Computed properties of TiNiPb (Cmcm)

This crystal was modelled from MnFeGe (P63/mmc) by replacing Mn by Ti, then replacing Ge by Pb, then replacing Fe by Ni.

How was it computed?
The geometry is from PBEsol (Quantum ESPRESSO, 45 Ry cutoff) under symmetry constraints. Single-point runs followed with r2SCAN (VASP). Values from the machine-learned potential PET-OMat-S follow a separate relaxation.

Computing times, on virtual CPUs of a shared Intel Xeon server
Method | k-points | One run
PBEsol (Quantum ESPRESSO) | 7×5×4 | 7.4 min on 8 CPUs
r2SCAN (VASP) | 7×5×4 | not given
PET-OMat-S | n/a | under 1 s on 1 CPU
PBEsol+DMFT (w2dynamics) | 8×8×6 | not given
One run is the wall time to compute the 12-atom cell from scratch, at fixed geometry with those k-points, plus any analysis of its bands, orbitals and charges, which differs between methods. DMFT's k-points and times are for primitive cells, which can have fewer atoms, and one run covers its bands and all the iterations of its loop.

To within 0.02 Å, the relaxed crystal has the higher symmetry P63/mmc. In a test of crystals so near a higher symmetry, about one in twenty had stopped over 1 meV per atom short of its minimum. The properties listed below are for a state with no moment on Ni. The density of states is a broadened average over interpolated bands, and can be 20% or more from the value at the Fermi level itself. A review of the runs doubts the density of states, as the average over energy may be far from the value at the Fermi level itself, and can even change the other way.

Where are the atoms?
The crystal is orthorhombic (Cmcm). Its 12-atom cell in extended XYZ format, in Å:
12
Lattice="-4.4488 0 0 0 0 -5.6832 0 -7.699 0" pbc="T T T"
Ti 0 0 0
Ti 0 0 -2.842
Ti -2.224 -3.85 0
Ti -2.224 -3.85 -2.842
Ni 0 -5.134 -4.262
Ni -2.224 -6.414 -1.421
Ni -2.224 -1.285 -4.262
Ni 0 -2.565 -1.421
Pb 0 -5.132 -1.421
Pb -2.224 -6.417 -4.262
Pb -2.224 -1.282 -1.421
Pb 0 -2.567 -4.262

What does the calculation predict?
Property | Method and value
Formation energy (eV/atom) | PBEsol gives −0.116, PET-OMat-S gives −0.066
Volume per atom (Å³) | PBEsol gives 16.22, PET-OMat-S gives 16.91
Bulk modulus (GPa) | PET-OMat-S gives 114
Density of states within 0.4 eV of E_F (states/eV per atom) | PBEsol gives 0.89, r2SCAN gives 0.79

It has no band gap in PBEsol, and the states at the Fermi level are mainly Ti d and Ni d. The force field EAM has no result, as it relaxes the crystal to another structure. Dynamical mean-field theory (PBEsol+DMFT in w2dynamics; U = 8.5 eV and J = 0.93 eV on Ni d; U = 3.7 eV and J = 0.57 eV on Ti d) describes the paramagnet at 600 K. Such results depend on U and J. The paramagnet is a Fermi liquid. It has a mass enhancement of 1.4 and no large unscreened d moment.

What is known of its stability?
At 0 K, PET-OMat-S finds no imaginary vibration in a supercell of 48 atoms.